Relaxed structures: SrLaIr

In SrLaIr, every Sr atom was replaced by Ca or Ba. Each began in the structure of SrLaIr, and the atoms and the lattice relaxed within its symmetry.

SrLaIr (P3m1), relaxed in SOGGA (VASP):
{"group": "P3m1", "cell": {"a": 4.179, "c": 6.737}, "sites": [["Ir", "1c", "2/3", "1/3", 0.2641], ["La", "1b", "1/3", "2/3", 0.4613], ["Sr", "1a", 0, 0, 0.9987]]}

SrLaIr (P3m1), relaxed in TPSS (VASP):
{"group": "P3m1", "cell": {"a": 4.25, "c": 6.851}, "sites": [["Ir", "1c", "2/3", "1/3", 0.2633], ["La", "1b", "1/3", "2/3", 0.4607], ["Sr", "1a", 0, 0, 0.0001]]}

SrLaIr (P3m1), relaxed in vdW-DF-C09 (SIESTA):
{"group": "P3m1", "cell": {"a": 4.183, "c": 6.472}, "sites": [["Ir", "1c", "2/3", "1/3", 0.2636], ["La", "1b", "1/3", "2/3", 0.471], ["Sr", "1a", 0, 0, 0.9895]]}

CaLaIr (P3m1), relaxed in PBEsol (our DFT code):
{"group": "P3m1", "cell": {"a": 4.126, "c": 6.442}, "sites": [["Ca", "1a", 0, 0, 0.0054], ["Ir", "1c", "2/3", "1/3", 0.2517], ["La", "1b", "1/3", "2/3", 0.467]]}

CaLaIr (P3m1), relaxed in TPSS (VASP):
{"group": "P3m1", "cell": {"a": 4.172, "c": 6.53}, "sites": [["Ca", "1a", 0, 0, 0.0053], ["Ir", "1c", "2/3", "1/3", 0.2507], ["La", "1b", "1/3", "2/3", 0.468]]}

CaLaIr (P3m1), relaxed in HSE06 (our DFT code):
{"group": "P3m1", "cell": {"a": 4.181, "c": 6.616}, "sites": [["Ca", "1a", 0, 0, 0.0096], ["Ir", "1c", "2/3", "1/3", 0.2517], ["La", "1b", "1/3", "2/3", 0.4629]]}

CaLaIr (P3m1), relaxed in vdW-DF-C09 (SIESTA):
{"group": "P3m1", "cell": {"a": 4.12, "c": 6.176}, "sites": [["Ca", "1a", 0, 0, 0.9967], ["Ir", "1c", "2/3", "1/3", 0.2498], ["La", "1b", "1/3", "2/3", 0.4776]]}

BaLaIr (P3m1), relaxed in PBEsol (our DFT code):
{"group": "P3m1", "cell": {"a": 4.269, "c": 6.93}, "sites": [["Ba", "1a", 0, 0, 0.0022], ["Ir", "1c", "2/3", "1/3", 0.2673], ["La", "1b", "1/3", "2/3", 0.4546]]}

BaLaIr (P3m1), relaxed in SOGGA (VASP):
{"group": "P3m1", "cell": {"a": 4.243, "c": 6.9}, "sites": [["Ba", "1a", 0, 0, 0.0014], ["Ir", "1c", "2/3", "1/3", 0.2663], ["La", "1b", "1/3", "2/3", 0.4563]]}

BaLaIr (P3m1), relaxed in TPSS (VASP):
{"group": "P3m1", "cell": {"a": 4.323, "c": 7.063}, "sites": [["Ba", "1a", 0, 0, 0.0027], ["Ir", "1c", "2/3", "1/3", 0.267], ["La", "1b", "1/3", "2/3", 0.4544]]}

BaLaIr (P3m1), relaxed in HSE06 (our DFT code):
{"group": "P3m1", "cell": {"a": 4.327, "c": 7.233}, "sites": [["Ba", "1a", 0, 0, 0.0093], ["Ir", "1c", "2/3", "1/3", 0.2667], ["La", "1b", "1/3", "2/3", 0.4481]]}

BaLaIr (P3m1), relaxed in vdW-DF-C09 (SIESTA) (doubtful: it relaxed to a cell whose proportions differ from the given one's by over 8%):
{"group": "P3m1", "cell": {"a": 4.26, "c": 6.543}, "sites": [["Ba", "1a", 0, 0, 0.9857], ["Ir", "1c", "2/3", "1/3", 0.2703], ["La", "1b", "1/3", "2/3", 0.4681]]}

CaLaIr (P3m1), held on the lattice of SrLaIr, relaxed in r2SCAN (our DFT code):
{"group": "P3m1", "cell": {"a": 4.247, "c": 6.974}, "sites": [["Ca", "1a", 0, 0, 0.0223], ["Ir", "1c", "2/3", "1/3", 0.2522], ["La", "1b", "1/3", "2/3", 0.4495]]}

CaLaIr (P3m1), held on the lattice of SrLaIr, relaxed in PBEsol (our DFT code):
{"group": "P3m1", "cell": {"a": 4.201, "c": 6.738}, "sites": [["Ca", "1a", 0, 0, 0.0173], ["Ir", "1c", "2/3", "1/3", 0.2521], ["La", "1b", "1/3", "2/3", 0.4546]]}

CaLaIr (P3m1), held on the lattice of SrLaIr, relaxed in TPSS (VASP):
{"group": "P3m1", "cell": {"a": 4.25, "c": 6.852}, "sites": [["Ca", "1a", 0, 0, 0.0179], ["Ir", "1c", "2/3", "1/3", 0.2512], ["La", "1b", "1/3", "2/3", 0.455]]}

CaLaIr (P3m1), held on the lattice of SrLaIr, relaxed in HSE06 (our DFT code):
{"group": "P3m1", "cell": {"a": 4.249, "c": 6.972}, "sites": [["Ca", "1a", 0, 0, 0.022], ["Ir", "1c", "2/3", "1/3", 0.252], ["La", "1b", "1/3", "2/3", 0.4501]]}

CaLaIr (P3m1), held on the lattice of SrLaIr, relaxed in vdW-DF-C09 (SIESTA):
{"group": "P3m1", "cell": {"a": 4.182, "c": 6.475}, "sites": [["Ca", "1a", 0, 0, 0.0063], ["Ir", "1c", "2/3", "1/3", 0.2514], ["La", "1b", "1/3", "2/3", 0.4664]]}
